Computed properties of Y4O4BrCl3 (I4mm)

This crystal was derived from CeOCl (P4/nmm) by replacing Ce by Y, then replacing 25% of the Cl by Br in an ordered pattern.

PBE: plane-wave DFT (Quantum ESPRESSO), gave the structure
SevenNet-0: machine-learned potential, relaxed for itself

Computing times, on virtual CPUs of a shared server
Method | k-points | One run
PBE (Quantum ESPRESSO) | 5×5×5 | 4.3 min on 2 CPUs
SevenNet-0 | n/a | under 1 s on 1 CPU
One run is the wall time to compute the 12-atom cell from scratch, at fixed geometry with those k-points, plus any analysis of its bands, orbitals and charges, which differs between methods.

The cell's proportions changed by 30% as it relaxed. The formation energy's elemental references include the Br2 molecule.

Property | Method and value
Band gap (eV) | PBE gives 4.89
Formation energy (eV/atom) | PBE gives −3.066, SevenNet-0 gives −3.077
Volume per atom (Å³) | PBE gives 20.74, SevenNet-0 gives 20.30
Bulk modulus (GPa) | SevenNet-0 gives 28

In PBE the gap is direct in this ordered cell; the conduction edge is mainly Y s and Y d.

At 0 K, SevenNet-0 finds no imaginary vibration in a supercell of 48 atoms.

The crystal is tetragonal (I4mm). Its primitive cell in POSCAR format:
Y4O4BrCl3
1.0
-3.8119 3.8119 0
-3.8119 -3.8119 0
3.8119 0 8.5633
O Br Cl Y
4 1 3 4
Direct
0.0014 0.0014 0.0018
0.5005 0.5005 0.0018
0.0014 0.5005 0.0018
0.5005 0.0014 0.0018
0.0849 0.0849 0.6698
0.597 0.597 0.694
0.4051 0.9051 0.3103
0.9051 0.4051 0.3103
0.684 0.184 0.868
0.184 0.684 0.868
0.8178 0.8178 0.1356
0.3184 0.3184 0.1367